Relaxed structures: ZrPdGe

The amount of Ti in ZrPdGe was varied, by putting it in place of one Zr atom in cells of 48, 24 and 12 atoms. In each cell the atoms and the lattice relaxed.

ZrPdGe (Pnma), relaxed in LDA (VASP):
{"group": "Pnma", "cell": {"a": 6.608, "b": 3.915, "c": 7.641}, "sites": [["Ge", "4c", 0.2471, 0.75, 0.6231], ["Pd", "4c", 0.1411, 0.25, 0.4394], ["Zr", "4c", 0.0299, 0.25, 0.8156]]}

ZrPdGe (Pnma), relaxed in r2SCAN+rVV10 (our DFT code):
{"group": "Pnma", "cell": {"a": 6.687, "b": 3.948, "c": 7.715}, "sites": [["Ge", "4c", 0.2476, 0.75, 0.6228], ["Pd", "4c", 0.1409, 0.25, 0.4387], ["Zr", "4c", 0.0298, 0.25, 0.8152]]}

ZrPdGe (Pnma), relaxed in HSEsol (our DFT code):
{"group": "Pnma", "cell": {"a": 6.638, "b": 3.929, "c": 7.645}, "sites": [["Ge", "4c", 0.2479, 0.75, 0.6227], ["Pd", "4c", 0.1412, 0.25, 0.439], ["Zr", "4c", 0.029, 0.25, 0.8147]]}

Ti substituting for Zr in ZrPdGe (Pnma), 6.25% Ti, relaxed in r2SCAN (our DFT code):
48
Lattice="-6.6886 0 -7.7195 6.6982 0 -7.7278 6.6934 -7.9091 -0.0041" pbc="T T T"
Zr -0.197 -0.988 -14.036
Zr 3.154 -4.945 -13.013
Ge 5.043 -6.92 -12.545
Ge 5.044 -2.974 -12.537
Pd 7.651 -6.92 -12.071
Pd 0.957 -2.948 -12.055
Pd 5.771 -4.951 -11.114
Pd -0.923 -0.981 -11.11
Ge 1.661 -4.941 -10.639
Ge 1.712 -0.95 -10.627
Zr 3.555 -6.92 -10.157
Ti 10.244 -6.92 -10.164
Zr 3.555 -2.975 -10.161
Zr 6.916 -6.92 -9.152
Zr 0.202 -2.961 -9.159
Zr 6.895 -2.971 -9.163
Ge 5.012 -4.95 -8.671
Ge -1.682 -0.982 -8.667
Ge 4.982 -0.968 -8.703
Pd 9.104 -4.959 -8.209
Pd 2.405 -4.942 -8.198
Pd -4.289 -0.99 -8.194
Pd 2.411 -0.973 -8.205
Pd 10.98 -6.92 -7.271
Pd -2.393 -2.974 -7.254
Pd 4.3 -2.958 -7.258
Pd 4.299 -6.92 -7.226
Ge 1.691 -6.92 -6.785
Ge 8.384 -6.92 -6.767
Ge 1.694 -2.958 -6.782
Ge 8.388 -2.974 -6.786
Zr -0.202 -4.944 -6.312
Zr 6.495 -4.947 -6.29
Zr -0.199 -0.985 -6.285
Zr 3.148 -4.94 -5.286
Zr -3.546 -0.992 -5.282
Zr 3.15 -0.987 -5.29
Ge 5.006 -6.92 -4.75
Ge 5.039 -2.958 -4.814
Pd 7.628 -6.92 -4.333
Pd 0.953 -2.984 -4.331
Pd 5.743 -4.937 -3.394
Pd -0.95 -0.995 -3.39
Ge 1.707 -4.982 -2.903
Ge 1.656 -0.991 -2.916
Zr 3.55 -2.956 -2.437
Zr 6.875 -6.92 -1.443
Ge 4.977 -4.964 -0.98

Ti substituting for Zr in ZrPdGe (Pnma), 6.25% Ti, relaxed in PBEsol (our DFT code):
48
Lattice="-6.6221 0 -7.6731 6.6296 0 -7.6795 6.6259 -7.8547 -0.0032" pbc="T T T"
Ge 1.687 -2.953 -14.411
Zr -0.198 -0.981 -13.957
Zr 3.121 -4.911 -12.925
Ge 5 -6.873 -12.472
Pd 7.579 -6.873 -11.991
Pd 0.951 -2.929 -11.975
Pd 5.707 -4.917 -11.049
Pd -0.919 -0.974 -11.046
Ge 1.633 -4.908 -10.569
Ge 8.31 -4.945 -10.56
Ge 1.684 -0.946 -10.557
Zr 3.518 -6.873 -10.104
Ti 10.141 -6.873 -10.109
Zr 3.519 -2.956 -10.107
Zr 6.846 -6.873 -9.087
Zr 6.826 -2.95 -9.098
Zr 0.2 -2.941 -9.094
Ge 4.924 -0.962 -8.653
Ge 4.953 -4.916 -8.622
Ge -1.673 -0.975 -8.619
Pd 9.007 -4.924 -8.151
Pd 2.376 -4.908 -8.142
Pd -4.25 -0.983 -8.139
Pd 2.381 -0.967 -8.148
Pd 4.258 -6.873 -7.19
Pd 10.872 -6.873 -7.229
Pd -2.367 -2.953 -7.215
Pd 4.259 -2.938 -7.219
Ge 1.681 -6.873 -6.738
Ge 8.306 -6.873 -6.72
Ge 1.683 -2.938 -6.734
Zr -0.202 -4.91 -6.281
Zr 6.427 -4.913 -6.258
Zr -0.199 -0.978 -6.255
Zr 3.115 -4.905 -5.247
Zr -3.511 -0.986 -5.243
Zr 3.117 -0.98 -5.248
Ge -1.629 -2.954 -4.785
Ge 4.997 -2.937 -4.789
Ge 4.963 -6.873 -4.729
Pd 7.555 -6.873 -4.302
Pd 0.947 -2.962 -4.299
Pd 5.679 -4.904 -3.377
Pd -0.947 -0.987 -3.373
Ge 1.63 -0.983 -2.893
Zr 3.515 -2.935 -2.43
Zr 6.809 -6.873 -1.425
Ge 4.92 -4.929 -0.977

Ti substituting for Zr in ZrPdGe (Pnma), 6.25% Ti, relaxed in r2SCAN+rVV10 (our DFT code):
48
Lattice="-6.6641 0 -7.6987 6.6725 0 -7.706 6.6683 -7.8853 -0.0036" pbc="T T T"
Zr -0.198 -0.985 -13.999
Zr 3.142 -4.93 -12.976
Ge 5.025 -6.9 -12.511
Ge 5.027 -2.965 -12.503
Pd 7.623 -6.9 -12.037
Pd 0.953 -2.939 -12.021
Pd 5.748 -4.936 -11.083
Pd -0.92 -0.978 -11.079
Ge 1.651 -4.926 -10.609
Ge 1.703 -0.947 -10.597
Zr 3.541 -6.9 -10.131
Ti 10.205 -6.9 -10.136
Zr 3.541 -2.967 -10.134
Zr 6.89 -6.9 -9.125
Zr 0.201 -2.952 -9.133
Zr 6.869 -2.962 -9.136
Ge 4.962 -0.965 -8.68
Ge 4.992 -4.935 -8.647
Ge -1.677 -0.979 -8.644
Pd 2.396 -4.927 -8.175
Pd 9.07 -4.944 -8.185
Pd -4.273 -0.987 -8.171
Pd 2.402 -0.97 -8.181
Pd 10.937 -6.9 -7.251
Pd 4.282 -6.9 -7.208
Pd -2.385 -2.965 -7.235
Pd 4.283 -2.949 -7.238
Ge 1.685 -6.9 -6.765
Ge 8.357 -2.965 -6.766
Ge 1.688 -2.949 -6.763
Ge 8.352 -6.9 -6.746
Zr -0.202 -4.929 -6.296
Zr 6.469 -4.932 -6.273
Zr -0.199 -0.982 -6.269
Zr 3.136 -4.925 -5.271
Zr -3.533 -0.989 -5.267
Zr 3.138 -0.984 -5.273
Ge 5.022 -2.949 -4.8
Ge 4.988 -6.9 -4.738
Pd 7.6 -6.9 -4.32
Pd 0.949 -2.975 -4.319
Pd 5.721 -4.923 -3.385
Pd -0.947 -0.991 -3.381
Ge 1.699 -4.967 -2.894
Ge 1.647 -0.988 -2.907
Zr 3.537 -2.947 -2.431
Zr 6.851 -6.9 -1.437
Ge 4.958 -4.949 -0.977

Ti substituting for Zr in ZrPdGe (Pnma), 6.25% Ti, relaxed in HSE06 (our DFT code):
48
Lattice="-6.676 0 -7.6948 6.6843 0 -7.7019 6.6802 -7.8971 -0.0035" pbc="T T T"
Zr -0.195 -0.985 -13.988
Zr 3.151 -4.938 -12.973
Ge 5.029 -6.91 -12.502
Ge 5.031 -2.97 -12.495
Pd 7.639 -6.91 -12.03
Pd 0.958 -2.942 -12.016
Pd 5.755 -4.944 -11.077
Pd -0.925 -0.979 -11.073
Ge 1.657 -4.932 -10.604
Ge 1.711 -0.947 -10.591
Zr 3.542 -6.91 -10.12
Ti 10.22 -6.91 -10.129
Zr 3.544 -2.971 -10.124
Zr 6.898 -6.91 -9.124
Zr 0.198 -2.956 -9.132
Zr 6.878 -2.967 -9.136
Ge 4.974 -0.966 -8.675
Ge 5.005 -4.942 -8.641
Ge -1.675 -0.981 -8.638
Pd 9.085 -4.952 -8.18
Pd 2.398 -4.934 -8.17
Pd -4.282 -0.989 -8.166
Pd 2.405 -0.971 -8.177
Pd 4.291 -6.91 -7.203
Pd 10.959 -6.91 -7.245
Pd -2.388 -2.97 -7.231
Pd 4.293 -2.953 -7.235
Ge 1.682 -6.91 -6.763
Ge 1.686 -2.954 -6.761
Ge 8.366 -2.969 -6.764
Ge 8.362 -6.91 -6.744
Zr -0.199 -4.938 -6.289
Zr 6.484 -4.939 -6.267
Zr -0.196 -0.984 -6.263
Zr 3.146 -4.933 -5.27
Zr -3.535 -0.989 -5.266
Zr 3.146 -0.985 -5.274
Ge 5.027 -2.952 -4.797
Ge 4.995 -6.91 -4.736
Pd 7.616 -6.91 -4.318
Pd 0.954 -2.981 -4.317
Pd 5.728 -4.93 -3.385
Pd -0.952 -0.993 -3.381
Ge 1.707 -4.976 -2.892
Ge 1.653 -0.99 -2.906
Zr 3.539 -2.951 -2.426
Zr 6.859 -6.91 -1.441
Ge 4.97 -4.957 -0.977

Ti substituting for Zr in ZrPdGe (Pnma), 12.5% Ti, relaxed in r2SCAN (our DFT code):
24
Lattice="-6.6801 3.9454 0.0084 6.6801 3.9454 -0.0084 0.0098 -3.9454 -7.7126" pbc="T T T"
Pd 4.284 0.986 -7.258
Pd -2.375 0.986 -7.225
Ge -4.985 0.986 -6.782
Ge 1.697 0.986 -6.748
Zr -0.201 -0.979 -6.293
Zr -0.201 2.952 -6.293
Zr -3.536 2.949 -5.269
Zr 3.144 2.969 -5.277
Ge 5.022 0.986 -4.82
Ge -1.667 0.986 -4.739
Pd 0.954 0.986 -4.308
Pd 0.947 4.932 -4.342
Pd -0.931 -0.994 -3.383
Pd -0.931 2.966 -3.383
Ge -4.98 2.92 -2.892
Ge 1.7 2.998 -2.901
Ti -3.138 0.986 -2.427
Zr 3.55 0.986 -2.435
Zr 0.191 0.986 -1.452
Zr 0.204 4.932 -1.421
Ge -1.713 2.938 -0.97
Ge 4.967 2.98 -0.978
Pd -4.283 2.945 -0.472
Pd 2.397 2.973 -0.481

Ti substituting for Zr in ZrPdGe (Pnma), 12.5% Ti, relaxed in PBEsol (our DFT code):
24
Lattice="-6.6129 3.9182 0.0063 6.6129 3.9182 -0.0063 0.0074 -3.9182 -7.6671" pbc="T T T"
Pd -2.352 0.98 -7.191
Pd 4.242 0.98 -7.219
Ge -4.931 0.98 -6.738
Ge 1.684 0.98 -6.704
Zr -0.203 -0.973 -6.264
Zr -0.203 2.932 -6.264
Zr -3.502 2.929 -5.231
Zr 3.111 2.948 -5.238
Ge 4.981 0.98 -4.794
Ge -1.642 0.98 -4.721
Pd 0.949 0.98 -4.279
Pd 0.943 4.898 -4.311
Pd -0.929 -0.986 -3.367
Pd -0.929 2.945 -3.367
Ge -4.941 2.901 -2.872
Ge 1.672 2.976 -2.879
Ti -3.106 0.98 -2.424
Zr 3.513 0.98 -2.429
Zr 0.192 0.98 -1.434
Zr 0.203 4.898 -1.403
Ge -1.702 2.919 -0.968
Ge 4.911 2.959 -0.975
Pd -4.244 2.925 -0.464
Pd 2.369 2.952 -0.471

Ti substituting for Zr in ZrPdGe (Pnma), 12.5% Ti, relaxed in r2SCAN+rVV10 (our DFT code):
24
Lattice="-6.6553 3.9331 0.0077 6.6553 3.9331 -0.0077 0.009 -3.9331 -7.692" pbc="T T T"
Pd -2.368 0.983 -7.207
Pd 4.266 0.983 -7.239
Ge -4.967 0.983 -6.764
Ge 1.691 0.983 -6.729
Zr -0.202 -0.976 -6.278
Zr -0.202 2.943 -6.278
Zr -3.523 2.94 -5.254
Zr 3.132 2.96 -5.261
Ge 5.006 0.983 -4.808
Ge -1.659 0.983 -4.728
Pd 0.952 0.983 -4.297
Pd 0.944 4.916 -4.33
Pd -0.929 -0.99 -3.374
Pd -0.929 2.957 -3.374
Ge -4.963 2.91 -2.884
Ge 1.692 2.989 -2.892
Ti -3.126 0.983 -2.423
Zr 3.537 0.983 -2.43
Zr 0.191 0.983 -1.447
Zr 0.203 4.916 -1.415
Ge -1.707 2.929 -0.968
Ge 4.948 2.971 -0.976
Pd -4.267 2.936 -0.47
Pd 2.389 2.964 -0.478

Ti substituting for Zr in ZrPdGe (Pnma), 12.5% Ti, relaxed in HSE06 (our DFT code):
24
Lattice="-6.6579 3.9464 0.0078 6.6579 3.9464 -0.0078 0.0091 -3.9464 -7.6868" pbc="T T T"
Pd -2.37 0.987 -7.2
Pd 4.269 0.987 -7.231
Ge -4.978 0.987 -6.762
Ge 1.682 0.987 -6.729
Zr -0.196 -0.982 -6.27
Zr -0.196 2.955 -6.27
Zr -3.519 2.949 -5.255
Zr 3.139 2.97 -5.263
Ge 5.003 0.987 -4.8
Ge -1.662 0.987 -4.723
Pd 0.957 0.987 -4.295
Pd 0.95 4.933 -4.327
Pd -0.935 -0.994 -3.373
Pd -0.935 2.967 -3.373
Ge -4.963 2.92 -2.883
Ge 1.695 3 -2.891
Ti -3.134 0.987 -2.415
Zr 3.532 0.987 -2.421
Zr 0.185 0.987 -1.45
Zr 0.198 4.933 -1.421
Ge -1.699 2.939 -0.965
Ge 4.959 2.981 -0.973
Pd -4.266 2.945 -0.471
Pd 2.392 2.974 -0.479

Ti substituting for Zr in ZrPdGe (Pnma), 25% Ti, relaxed in r2SCAN (our DFT code):
12
Lattice="0 -3.9291 0 -6.6438 0 0.0148 0.0172 0 -7.6937" pbc="T T T"
Pd -2.367 -2.947 -7.22
Ge -4.954 -2.947 -6.741
Zr -0.208 -0.982 -6.288
Zr -3.512 -0.982 -5.239
Ge -1.656 -2.947 -4.739
Pd -5.683 -2.947 -4.296
Pd -0.921 -0.982 -3.374
Ge -4.91 -0.982 -2.866
Ti -3.112 -2.947 -2.424
Zr -6.448 -2.947 -1.427
Ge -1.73 -0.982 -0.995
Pd -4.258 -0.982 -0.466

Ti substituting for Zr in ZrPdGe (Pnma), 25% Ti, relaxed in PBEsol (our DFT code):
12
Lattice="0 -3.9055 0 -6.5768 0 0.0151 0.0175 0 -7.6448" pbc="T T T"
Pd -2.34 -2.929 -7.181
Ge -4.898 -2.929 -6.692
Zr -0.206 -0.976 -6.251
Zr -3.475 -0.976 -5.202
Ge -1.632 -2.929 -4.716
Pd -5.622 -2.929 -4.263
Pd -0.915 -0.976 -3.355
Ge -4.867 -0.976 -2.846
Ti -3.08 -2.929 -2.416
Zr -6.38 -2.929 -1.41
Ge -1.718 -0.976 -0.99
Pd -4.222 -0.976 -0.456

Ti substituting for Zr in ZrPdGe (Pnma), 25% Ti, relaxed in LDA (VASP):
12
Lattice="0 -3.8849 0 -6.5402 0 0.0153 0.0178 0 -7.6005" pbc="T T T"
Pd -2.327 -2.914 -7.139
Ge -4.873 -2.914 -6.655
Zr -0.207 -0.971 -6.213
Zr -3.457 -0.971 -5.176
Ge -1.627 -2.914 -4.683
Pd -5.592 -2.914 -4.237
Pd -0.905 -0.971 -3.336
Ge -4.833 -0.971 -2.83
Ti -3.061 -2.914 -2.398
Zr -6.344 -2.914 -1.406
Ge -1.709 -0.971 -0.986
Pd -4.198 -0.971 -0.452

Ti substituting for Zr in ZrPdGe (Pnma), 25% Ti, relaxed in r2SCAN+rVV10 (our DFT code):
12
Lattice="0 -3.9172 0 -6.6189 0 0.0149 0.0174 0 -7.6727" pbc="T T T"
Pd -2.358 -2.938 -7.201
Ge -4.935 -2.938 -6.722
Zr -0.208 -0.979 -6.271
Zr -3.499 -0.979 -5.224
Ge -1.648 -2.938 -4.726
Pd -5.662 -2.938 -4.284
Pd -0.917 -0.979 -3.364
Ge -4.893 -0.979 -2.857
Ti -3.1 -2.938 -2.419
Zr -6.423 -2.938 -1.422
Ge -1.725 -0.979 -0.993
Pd -4.243 -0.979 -0.463

Ti substituting for Zr in ZrPdGe (Pnma), 25% Ti, relaxed in HSEsol (our DFT code):
12
Lattice="0 -3.8946 0 -6.5698 0 0.0162 0.019 0 -7.6046" pbc="T T T"
Pd -2.339 -2.921 -7.138
Ge -4.9 -2.921 -6.662
Zr -0.201 -0.974 -6.212
Zr -3.467 -0.974 -5.179
Ge -1.635 -2.921 -4.684
Pd -5.614 -2.921 -4.242
Pd -0.913 -0.974 -3.338
Ge -4.852 -0.974 -2.829
Ti -3.078 -2.921 -2.394
Zr -6.38 -2.921 -1.413
Ge -1.713 -0.974 -0.984
Pd -4.213 -0.974 -0.456

Ti substituting for Zr in ZrPdGe (Pnma), 25% Ti, relaxed in HSE06 (our DFT code):
12
Lattice="0 -3.9245 0 -6.6279 0 0.0166 0.0194 0 -7.6665" pbc="T T T"
Pd -2.357 -2.943 -7.193
Ge -4.945 -2.943 -6.716
Zr -0.202 -0.981 -6.263
Zr -3.499 -0.981 -5.221
Ge -1.652 -2.943 -4.722
Pd -5.663 -2.943 -4.277
Pd -0.922 -0.981 -3.365
Ge -4.893 -0.981 -2.852
Ti -3.104 -2.943 -2.413
Zr -6.436 -2.943 -1.424
Ge -1.726 -0.981 -0.992
Pd -4.251 -0.981 -0.461
